Relaxed structures: IrCu

One point defect at a time was put into IrCu: Ir vacancy; Cu vacancy. The perfect cell has 32 atoms. Its lattice was held, and the atoms relaxed.

A neutral Ir vacancy in IrCu (P4/mmm), 32-atom cell, relaxed in r2SCAN (VASP):
{"group": "I4/mmm", "cell": {"a": 7.535, "c": 14.765}, "sites": [["Cu", "16n", 0, 0.2459, 0.1211], ["Cu", "16n", 0, 0.2509, 0.3733], ["Ir", "2b", 0, 0, 0.5], ["Ir", "4c", 0, 0.5, 0], ["Ir", "4d", 0, 0.5, 0.25], ["Ir", "4e", 0, 0, 0.2456], ["Ir", "8f", 0.25, 0.25, 0.25], ["Ir", "8h", 0.2469, 0.2469, 0.5]]}

A neutral Ir vacancy in IrCu (P4/mmm), 32-atom cell, relaxed in PBEsol (GPAW):
{"group": "I4/mmm", "cell": {"a": 7.506, "c": 14.684}, "sites": [["Cu", "16n", 0, 0.2452, 0.1212], ["Cu", "16n", 0, 0.2511, 0.3735], ["Ir", "2b", 0, 0, 0.5], ["Ir", "4c", 0, 0.5, 0], ["Ir", "4d", 0, 0.5, 0.25], ["Ir", "4e", 0, 0, 0.2466], ["Ir", "8f", 0.25, 0.25, 0.25], ["Ir", "8h", 0.247, 0.247, 0.5]]}

A neutral Cu vacancy in IrCu (P4/mmm), 32-atom cell, relaxed in r2SCAN (VASP):
{"group": "I4/mmm", "cell": {"a": 7.535, "c": 14.765}, "sites": [["Cu", "2a", 0, 0, 0], ["Cu", "4c", 0, 0.5, 0], ["Cu", "4d", 0, 0.5, 0.25], ["Cu", "4e", 0, 0, 0.2484], ["Cu", "8f", 0.25, 0.25, 0.25], ["Cu", "8h", 0.2458, 0.2458, 0.5], ["Ir", "16n", 0, 0.2445, 0.3761], ["Ir", "16n", 0, 0.2511, 0.1239]]}

A neutral Cu vacancy in IrCu (P4/mmm), 32-atom cell, relaxed in PBEsol (GPAW):
{"group": "I4/mmm", "cell": {"a": 7.506, "c": 14.684}, "sites": [["Cu", "2a", 0, 0, 0], ["Cu", "4c", 0, 0.5, 0], ["Cu", "4d", 0, 0.5, 0.25], ["Cu", "4e", 0, 0, 0.2487], ["Cu", "8f", 0.25, 0.25, 0.25], ["Cu", "8h", 0.2461, 0.2461, 0.5], ["Ir", "16n", 0, 0.2446, 0.3764], ["Ir", "16n", 0, 0.251, 0.124]]}
